Relaxed structures: NbFeNiGa

In NbFeNiGa, a fraction x of the Ga atoms was replaced by In. Every composition used one cell of 12 atoms with 3 of these sites, and the atoms and the lattice relaxed.

NbFeNiGa (I-4m2), spin-polarized, relaxed in r2SCAN:
{"group": "I-4m2", "cell": {"a": 4.211, "c": 5.952}, "sites": [["Fe", "2c", 0, 0.5, 0.25], ["Ga", "2b", 0, 0, 0.5], ["Nb", "2a", 0, 0, 0], ["Ni", "2d", 0, 0.5, 0.75]]}

NbFeNiGa (I-4m2), spin-polarized, relaxed in PBEsol:
{"group": "I-4m2", "cell": {"a": 4.177, "c": 5.906}, "sites": [["Fe", "2c", 0, 0.5, 0.25], ["Ga", "2b", 0, 0, 0.5], ["Nb", "2a", 0, 0, 0], ["Ni", "2d", 0, 0.5, 0.75]]}

NbFeNiGa (started in I-4m2), spin-polarized, relaxed in r2SCAN+rVV10:
{"group": "F-43m", "cell": {"a": 5.936}, "sites": [["Fe", "4b", 0, 0, 0.5], ["Ga", "4d", 0.25, 0.25, 0.75], ["Nb", "4c", 0.25, 0.25, 0.25], ["Ni", "4a", 0, 0, 0]]}

NbFeNiGa (started in I-4m2), spin-polarized, relaxed in HSE06:
{"group": "Imm2", "cell": {"a": 4.226, "b": 4.226, "c": 5.977}, "sites": [["Fe", "2b", 0, 0.5, 0.2499], ["Ga", "2a", 0, 0, 0.5], ["Nb", "2a", 0, 0, 0], ["Ni", "2b", 0, 0.5, 0.7501]]}

Nb3Fe3Ni3InGa2 (Imm2), spin-polarized, relaxed in PBEsol:
{"group": "Imm2", "cell": {"a": 4.218, "b": 12.657, "c": 6.008}, "sites": [["Fe", "2b", 0, 0.5, 0.7338], ["Fe", "4d", 0, 0.1719, 0.7577], ["Ga", "4d", 0, 0.3321, 0.4997], ["In", "2a", 0, 0, 0.5007], ["Nb", "2a", 0, 0, 0.0008], ["Nb", "4d", 0, 0.3329, 0.9994], ["Ni", "2b", 0, 0.5, 0.266], ["Ni", "4d", 0, 0.1712, 0.2425]]}

Nb3Fe3Ni3InGa2 (Imm2), spin-polarized, relaxed in r2SCAN+rVV10:
{"group": "Imm2", "cell": {"a": 4.246, "b": 12.739, "c": 6.026}, "sites": [["Fe", "2b", 0, 0.5, 0.2641], ["Fe", "4d", 0, 0.1714, 0.2434], ["Ga", "4d", 0, 0.3324, 0.5001], ["In", "2a", 0, 0, 0.4996], ["Nb", "2a", 0, 0, 0.9999], ["Nb", "4d", 0, 0.3326, 0.0002], ["Ni", "2b", 0, 0.5, 0.7358], ["Ni", "4d", 0, 0.1707, 0.7565]]}

Nb3Fe3Ni3InGa2 (Imm2), spin-polarized, relaxed in HSE06:
{"group": "Imm2", "cell": {"a": 4.283, "b": 12.855, "c": 6.074}, "sites": [["Fe", "2b", 0, 0.5, 0.264], ["Fe", "4d", 0, 0.1714, 0.2433], ["Ga", "4d", 0, 0.3321, 0.5001], ["In", "2a", 0, 0, 0.4995], ["Nb", "2a", 0, 0, 0.0004], ["Nb", "4d", 0, 0.3324, 0.9999], ["Ni", "2b", 0, 0.5, 0.7361], ["Ni", "4d", 0, 0.1703, 0.7567]]}

Nb3Fe3Ni3In2Ga (Imm2), spin-polarized, relaxed in r2SCAN:
{"group": "Imm2", "cell": {"a": 4.314, "b": 12.946, "c": 6.12}, "sites": [["Fe", "2a", 0, 0, 0.7651], ["Fe", "4d", 0, 0.3395, 0.7415], ["Ga", "2b", 0, 0.5, 0.5003], ["In", "4d", 0, 0.1661, 0.4999], ["Nb", "2b", 0, 0.5, 0], ["Nb", "4d", 0, 0.1658, 0.9997], ["Ni", "2a", 0, 0, 0.235], ["Ni", "4d", 0, 0.3393, 0.2588]]}

Nb3Fe3Ni3In2Ga (Imm2), spin-polarized, relaxed in PBEsol:
{"group": "Imm2", "cell": {"a": 4.268, "b": 12.812, "c": 6.075}, "sites": [["Fe", "2a", 0, 0, 0.7668], ["Fe", "4d", 0, 0.3399, 0.7403], ["Ga", "2b", 0, 0.5, 0.5001], ["In", "4d", 0, 0.1658, 0.5001], ["Nb", "2b", 0, 0.5, 0.9988], ["Nb", "4d", 0, 0.1663, 0.0002], ["Ni", "2a", 0, 0, 0.2331], ["Ni", "4d", 0, 0.34, 0.26]]}

NbFeNiIn (Imm2), spin-polarized, relaxed in r2SCAN:
{"group": "Imm2", "cell": {"a": 4.374, "b": 4.374, "c": 6.182}, "sites": [["Fe", "2b", 0, 0.5, 0.75], ["In", "2a", 0, 0, 0.5], ["Nb", "2a", 0, 0, 0], ["Ni", "2b", 0, 0.5, 0.25]]}

NbFeNiIn (Imm2), spin-polarized, relaxed in PBEsol:
{"group": "Imm2", "cell": {"a": 4.325, "b": 4.325, "c": 6.12}, "sites": [["Fe", "2b", 0, 0.5, 0.75], ["In", "2a", 0, 0, 0.5], ["Nb", "2a", 0, 0, 0], ["Ni", "2b", 0, 0.5, 0.2501]]}

NbFeNiIn (Imm2), spin-polarized, relaxed in r2SCAN+rVV10:
{"group": "Imm2", "cell": {"a": 4.356, "b": 4.357, "c": 6.16}, "sites": [["Fe", "2b", 0, 0.5, 0.75], ["In", "2a", 0, 0, 0.5], ["Nb", "2a", 0, 0, 0], ["Ni", "2b", 0, 0.5, 0.25]]}

NbFeNiIn (Imm2), spin-polarized, relaxed in HSE06:
{"group": "Imm2", "cell": {"a": 4.403, "b": 4.404, "c": 6.23}, "sites": [["Fe", "2b", 0, 0.5, 0.7501], ["In", "2a", 0, 0, 0.5001], ["Nb", "2a", 0, 0, 0], ["Ni", "2b", 0, 0.5, 0.2498]]}
